Relaxed structures: MgZrOs2C4

Biaxial strain was applied to MgZrOs2C4 in the (110) plane. Positive strain is tensile. The atoms and the rest of the lattice relaxed, so that the only stress is the imposed one.

MgZrOs2C4 (P4mm), -2% biaxial strain in the (110) plane, relaxed in PBE (VASP):
{"group": "Cmm2", "cell": {"a": 5.085, "b": 5.309, "c": 7.15}, "sites": [["C", "2a", 0, 0, 0.1525], ["C", "2a", 0, 0, 0.3493], ["C", "2b", 0, 0.5, 0.6487], ["C", "2b", 0, 0.5, 0.8473], ["Mg", "2b", 0, 0.5, 0.3554], ["Os", "4c", 0.25, 0.25, 0.0021], ["Zr", "2a", 0, 0, 0.6427]]}

MgZrOs2C4 (P4mm), -1% biaxial strain in the (110) plane, relaxed in PBE (VASP):
{"group": "Cmm2", "cell": {"a": 5.137, "b": 5.252, "c": 7.223}, "sites": [["C", "2a", 0, 0, 0.1531], ["C", "2a", 0, 0, 0.3489], ["C", "2b", 0, 0.5, 0.6502], ["C", "2b", 0, 0.5, 0.8473], ["Mg", "2b", 0, 0.5, 0.3576], ["Os", "4c", 0.25, 0.25, 0.0017], ["Zr", "2a", 0, 0, 0.6395]]}

MgZrOs2C4 (P4mm), +1% biaxial strain in the (110) plane, relaxed in PBE (VASP):
{"group": "Cmm2", "cell": {"a": 5.137, "b": 5.241, "c": 7.369}, "sites": [["C", "2a", 0, 0, 0.6518], ["C", "2a", 0, 0, 0.8454], ["C", "2b", 0, 0.5, 0.1529], ["C", "2b", 0, 0.5, 0.3471], ["Mg", "2b", 0, 0.5, 0.6381], ["Os", "4c", 0.25, 0.25, 0.9987], ["Zr", "2a", 0, 0, 0.3674]]}

MgZrOs2C4 (P4mm), +2% biaxial strain in the (110) plane, relaxed in PBE (VASP):
{"group": "Cmm2", "cell": {"a": 5.086, "b": 5.293, "c": 7.442}, "sites": [["C", "2a", 0, 0, 0.6523], ["C", "2a", 0, 0, 0.8449], ["C", "2b", 0, 0.5, 0.1526], ["C", "2b", 0, 0.5, 0.3455], ["Mg", "2b", 0, 0.5, 0.6361], ["Os", "4c", 0.25, 0.25, 0.9987], ["Zr", "2a", 0, 0, 0.3711]]}

MgZrOs2C4 (P4mm), +2% biaxial strain in the (110) plane, other dimensions held, relaxed in PBE (VASP):
{"group": "Cmm2", "cell": {"a": 5.189, "b": 5.293, "c": 7.442}, "sites": [["C", "2a", 0, 0, 0.6541], ["C", "2a", 0, 0, 0.8475], ["C", "2b", 0, 0.5, 0.1503], ["C", "2b", 0, 0.5, 0.3436], ["Mg", "2b", 0, 0.5, 0.6355], ["Os", "4c", 0.25, 0.25, 0.9988], ["Zr", "2a", 0, 0, 0.3714]]}
